Tl2CO (P3m1)

This crystal was modelled from In2CO (P3m1; itself made from GaN by substitution) by replacing In by Tl.

Structure relaxed by PBEsol in the program Quantum ESPRESSO. Relaxed separately: the machine-learned potential SevenNet-l3i5 and LDA (VASP).

Computing times, on virtual CPUs of a shared server
Method | k-points | One run
PBEsol (Quantum ESPRESSO) | 12×12×7 | 3.3 min on 1 CPU
LDA (VASP) | 12×12×7 | not given
LAK (VASP) | 12×12×7 | not given
SevenNet-l3i5 | n/a | under 1 s on 1 CPU
One run is the wall time to compute the 4-atom cell from scratch, at fixed geometry with those k-points, plus any analysis of its bands, orbitals and charges, which differs between methods.

The density of states is a broadened average over interpolated bands, and can be 20% or more from the value at the Fermi level itself. The formation energy's elemental references include diamond-cubic C. The Fermi velocity is from interpolated bands, which at times puts it 10 to 20% too low.

The crystal is trigonal (P3m1). Its primitive cell in fractional coordinates:
a, b, c = 3.773, 3.773, 5.914 Å; α, β, γ = 90°, 90°, 120°
C 0.6667 0.3333 0.3941
O 0 0 0.8716
Tl 0 0 0.4735
Tl 0.6667 0.3333 0.0107

At 0 K, SevenNet-l3i5 finds no imaginary vibration in a supercell of 32 atoms. In PBEsol it is unstable against its elements.

Property | Method and value
Formation energy (eV/atom) | PBEsol gives 0.540, SevenNet-l3i5 gives 0.543
Volume per atom (Å³) | PBEsol gives 18.23, SevenNet-l3i5 gives 18.89, LDA gives 17.71
Bulk modulus (GPa) | SevenNet-l3i5 gives 68
Density of states at E_F (states/eV per atom) | PBEsol gives 0.21, LDA gives 0.21
Mean Fermi velocity (10⁵ m/s) | PBEsol gives 4.7, LDA gives 4.9

It has no band gap in PBEsol.